Relaxed structures: MgSnF6

In MgSnF6, every F atom was replaced by H, Cl or Br. Each began in the structure of MgSnF6, and the atoms and the lattice relaxed within its symmetry.

MgSnF6 (R-3), relaxed in HSE06 (VASP):
{"group": "R-3", "cell": {"a": 5.422, "c": 13.692}, "sites": [["F", "18f", 0.0012, 0.4274, 0.2497], ["Mg", "3a", 0, 0, 0], ["Sn", "3b", 0, 0, 0.5]]}

MgSnF6 (R-3), relaxed in PBEsol (VASP):
{"group": "R-3", "cell": {"a": 5.266, "c": 13.75}, "sites": [["F", "18f", 0.0001, 0.3952, 0.7501], ["Mg", "3a", 0, 0, 0], ["Sn", "3b", 0, 0, 0.5]]}

MgSnF6 (R-3), relaxed in r2SCAN (VASP):
{"group": "R-3", "cell": {"a": 5.148, "c": 13.769}, "sites": [["F", "18f", 0.001, 0.3822, 0.7501], ["Mg", "3a", 0, 0, 0], ["Sn", "3b", 0, 0, 0.5]]}

MgSnF6 (R-3), relaxed in PBEsol+D3 (SIESTA) (doubtful: it relaxed to a cell whose proportions differ from the given one's by over 8%):
{"group": "R-3", "cell": {"a": 5.01, "c": 13.995}, "sites": [["F", "18f", 0.0005, 0.6493, 0.7501], ["Mg", "3a", 0, 0, 0], ["Sn", "3b", 0, 0, 0.5]]}

MgSnH6 (R-3), relaxed in PBEsol (VASP):
{"group": "R-3", "cell": {"a": 4.68, "c": 12.978}, "sites": [["H", "18f", 0.0042, 0.3279, 0.4183], ["Mg", "3a", 0, 0, 0], ["Sn", "3b", 0, 0, 0.5]]}

MgSnH6 (R-3), relaxed in r2SCAN (VASP):
{"group": "R-3", "cell": {"a": 4.792, "c": 13.023}, "sites": [["H", "18f", 0.0085, 0.6456, 0.2479], ["Mg", "3a", 0, 0, 0], ["Sn", "3b", 0, 0, 0.5]]}

MgSnCl6 (R-3), relaxed in HSE06 (VASP):
{"group": "R-3", "cell": {"a": 6.275, "c": 16.977}, "sites": [["Cl", "18f", 0.0081, 0.3512, 0.2492], ["Mg", "3a", 0, 0, 0], ["Sn", "3b", 0, 0, 0.5]]}

MgSnCl6 (R-3), relaxed in r2SCAN (VASP):
{"group": "R-3", "cell": {"a": 6.214, "c": 16.973}, "sites": [["Cl", "18f", 0.0042, 0.6776, 0.5828], ["Mg", "3a", 0, 0, 0], ["Sn", "3b", 0, 0, 0.5]]}

MgSnCl6 (R-3), relaxed in PBEsol+D3 (SIESTA):
{"group": "R-3", "cell": {"a": 6.111, "c": 16.874}, "sites": [["Cl", "18f", 0.0047, 0.6792, 0.2501], ["Mg", "3a", 0, 0, 0], ["Sn", "3b", 0, 0, 0.5]]}

MgSnBr6 (R-3), relaxed in HSE06 (VASP):
{"group": "R-3", "cell": {"a": 6.69, "c": 18.066}, "sites": [["Br", "18f", 0.005, 0.3256, 0.583], ["Mg", "3a", 0, 0, 0], ["Sn", "3b", 0, 0, 0.5]]}

MgSnBr6 (R-3), relaxed in PBEsol (VASP):
{"group": "R-3", "cell": {"a": 6.582, "c": 17.92}, "sites": [["Br", "18f", 0.0011, 0.3388, 0.083], ["Mg", "3a", 0, 0, 0], ["Sn", "3b", 0, 0, 0.5]]}
